Computed properties of SrPtTeO6 (P312)

The starting structure is a calculated one, made by putting other elements into a structure from the Materials Project or the Crystallography Open Database and relaxing it with the learned potential PET-OMat.

How was it computed?
Our DFT code relaxed the cell in r2SCAN, with our DFT code's soft PAW datasets, plane waves to 500 eV, Gaussian smearing of 0.02 eV. That geometry also served for the hybrid HSE06 (VASP). A copy was also relaxed with PBEsol (our DFT code).

Computing times, on virtual CPUs of a shared AMD EPYC server
Method | k-points | One run
r2SCAN (our DFT code) | 6×6×5 | 37 s on 1 CPU
PBEsol (our DFT code) | 6×6×5 | 32 s on 1 CPU
r2SCAN+D3(BJ) (our DFT code) | 6×6×5 | 22 s on 1 CPU
HSE06 (VASP) | 3×3×3 | not given
r2SCANh+SOC (our DFT code) | 3×3×3 | 2.5 min on 2 CPUs
HSE06+BSE (VASP) | 6×6×5 | not given
One run is the wall time to compute the 9-atom cell from scratch, at fixed geometry with those k-points, plus any analysis of its bands, orbitals and charges, which differs between methods. The time of a method with +BSE in its name includes its semilocal bands and screening, but not the run whose gap it borrows.

Spin-orbit coupling is left out of the properties listed below, though the crystal holds Pt and Te.

What does the calculation predict?
Property | Method and value
Band gap (eV) | r2SCAN gives 2.72, HSE06 gives 4.05, PBEsol gives 2.27
Formation energy (eV/atom) | r2SCAN gives −1.574, PBEsol gives −1.498
Volume per atom (Å³) | r2SCAN gives 14.23, PBEsol gives 14.14
Mean static permittivity | r2SCAN gives 8.7, PBEsol gives 9.3

In r2SCAN the gap is indirect; the valence edge is mainly O p and Pt d; the conduction edge is mainly Pt d and O p. Excitons were added by the Bethe-Salpeter equation (HSE06+BSE, in VASP), on r2SCAN bands moved rigidly to the gap of HSE06. In tests, such excitons' binding energies lay 10 to 90% above those of published calculations. The ions are held still. In a polar crystal their screening weakens the real binding, at times severalfold if it is well under 1 eV. In HSE06+BSE, the lowest direct exciton's binding energy is 1.92 eV. The binding energy counts from the smallest direct gap, and that exciton is dark or weak.

What is known of its stability?
At 0 K, r2SCAN finds no imaginary vibration at the zone centre.

Where are the atoms?
The crystal is trigonal (P312). Its primitive cell in JSON:
{"lattice_angstrom": [[-2.6157, 4.5306, 0.0], [-2.6157, -4.5306, 0.0], [0.0, 0.0, 5.4038]], "species": ["O", "O", "O", "O", "O", "O", "Sr", "Te", "Pt"], "fractional": [[0.3734, 0.01, 0.6999], [0.99, 0.3634, 0.6999], [0.6366, 0.6266, 0.6999], [0.99, 0.6266, 0.3001], [0.6366, 0.01, 0.3001], [0.3734, 0.3634, 0.3001], [0.0, 0.0, 0.0], [0.6667, 0.3333, 0.5], [0.3333, 0.6667, 0.5]]}